Tb3Fe2Si7 (Cmmm)

The starting structure is Materials Project mp-1208504.

VASP relaxed the atoms and the lattice in PBE, with PBE PAW potentials (Si, Fe_pv, Tb_3), a 520 eV cutoff, Gaussian smearing of 0.1 eV and 6×7×6 k-points along the computed cell's own vectors. The spins are collinear and spin–orbit coupling is left out, so no moment has an orbital part. An atom's moment is the part within a sphere round it, so the atoms' moments needn't add up to the cell's.

Computing times, on virtual CPUs of a shared server
Method | k-points | Work | Runs | Total CPU time
PBE (VASP) | 6×7×6 | 1 cell of 12 atoms, relaxed | 7 | 3.3 h
A total includes any relaxation, mostly from another method's geometry, and further runs for band edges, spin states, other properties or references, whose cells and meshes can differ.

A machine-learned potential finds that the relaxed structure, once disturbed, distorts and gains about 16 meV per atom or more. The 4f electrons of Tb are frozen in the core, as in Tb³⁺, so no computed moment includes theirs. By Hund's rules the free ion has 9 μB, from spin and orbit together, and a crystal's field can lower that. The PBE formation energy is against the pure elements, each relaxed by the same method, and has no fitted corrections. In a test on known compounds, such values lay typically 0.05 eV per atom from measured enthalpies, and over 0.18 in one case of ten. It doesn't show whether the crystal is stable against other compounds.

Property | Method and value
Net spin moment of the 12-atom cell, without the 4f electrons of Tb | PBE gives 0.00 μB
Formation energy | PBE gives −0.616 eV/atom
Volume | PBE gives 16.89 Å³ per atom

In PBE the state given has no atom with a moment of 0.1 μB or more, and no gap or one of under 0.1 eV. Its spins started with sizes of 3 μB on Fe. The crystal was first relaxed from a start with parallel spins, and two other patterns of signs were then tried at that geometry. Both ended with much the same moments as the first. An order that wasn't tried may lie lower. The relaxation kept the symmetry of the atoms and their starting spins. Any distortions of under 0.02 Å were then averaged out. The crystal started in the space group Amm2 and ended in Cmmm.

The crystal is orthorhombic, Cmmm (No. 65), with a = 4.028 Å, b = 24.553 Å, c = 4.099 Å. These and the sites are of the conventional cell, and the computed one has 12 atoms.

Element | Site | Position | Spin moment in PBE, without the 4f electrons of Tb (μB)
Si | 4i | 0, 0.4109, 0 | 0.00
Si | 4i | 0, 0.2200, 0 | 0.00
Si | 4j | 0, 0.0893, 1/2 | 0.00
Si | 2c | 0, 1/2, 1/2 | 0.00
Fe | 4i | 0, 0.1272, 0 | 0.00
Tb | 4j | 0, 0.3154, 1/2 | 0.00
Tb | 2a | 0, 0, 0 | 0.00